Crystal record: TiV2Au5 (Ibam)

The starting structure is that of Ti3Pt5 (Ibam), with the Ti on one of its sites replaced by V, and Pt replaced by Au.

Method
VASP relaxed the atoms and the lattice in PBE, with PBE PAW potentials (Ti_pv, V_pv, Au), a 520 eV cutoff, Gaussian smearing of 0.1 eV and 6×6×6 k-points along the computed cell's own vectors. The spins are collinear and spin–orbit coupling is left out, so no moment has an orbital part. An atom's moment is the part within a sphere round it, so the atoms' moments needn't add up to the cell's. In a test, such moments on V to Ni lay typically 0.2 to 0.4 μB from measured ordered moments. In a test, a search of spin orders like the one below ended with antiparallel spins for three in four known antiferromagnets, and with parallel ones for seven in eight ferromagnets.

Computing times, on virtual CPUs of a shared server
Method | k-points | Work | Runs | Total CPU time
PBE (VASP) | 6×6×6 | 1 cell of 16 atoms, relaxed | 8 | 6.6 h
A total includes any relaxation, mostly from another method's geometry, and further runs for band edges, spin states, other properties or references, whose cells and meshes can differ.

The PBE formation energy is against the pure elements, each relaxed by the same method, and has no fitted corrections. In a test on known compounds, such values lay typically 0.05 eV per atom from measured enthalpies, and over 0.18 in one case of ten. It doesn't show whether the crystal is stable against other compounds.

Structure
The crystal is orthorhombic (Ibam). Its 16-atom cell in fractional coordinates:
a, b, c = 7.607, 7.607, 7.607 Å; α, β, γ = 135.29°, 81.92°, 115.47°
Ti 0.25 0.25 0
Ti 0.75 0.75 0
V 0.1257 0.2598 0.3856
V 0.3743 0.7598 0.1341
V 0.8743 0.7402 0.6144
V 0.6257 0.2402 0.8659
Au 0.6173 0.7333 0.3506
Au 0.8827 0.2333 0.1159
Au 0.3827 0.2667 0.6494
Au 0.1173 0.7667 0.8841
Au 0.4954 0.25 0.2454
Au 0.0046 0.25 0.7546
Au 0.5046 0.75 0.7546
Au 0.9954 0.75 0.2454
Au 0.75 0.25 0.5
Au 0.25 0.75 0.5

Spin moments in μB, in the same order of atoms:
PBE: 0.00 0.00 2.14 −2.14 −2.14 2.14 0.01 −0.01 −0.01 0.01 0.01 −0.01 −0.01 0.01 0.00 0.00

Results
Property | Method and value
Net spin moment of the 16-atom cell | PBE gives 0.00 μB
Formation energy | PBE gives −0.115 eV/atom
Volume | PBE gives 16.88 Å³ per atom

In PBE the state given has antiparallel spins that cancel, and no gap or one of under 0.1 eV. Its spins started with sizes of 2.5 μB on V. The crystal was first relaxed from a start with parallel spins, and two other patterns of signs were then tried at that geometry. The lower lay 39 meV per atom of V below the first state, so it was relaxed in its turn and is the one given. The first had parallel spins, with a net moment of 10.08 μB for this cell. An order that wasn't tried may lie lower. The relaxation kept the symmetry of the atoms and their starting spins. Any distortions of under 0.02 Å were then averaged out.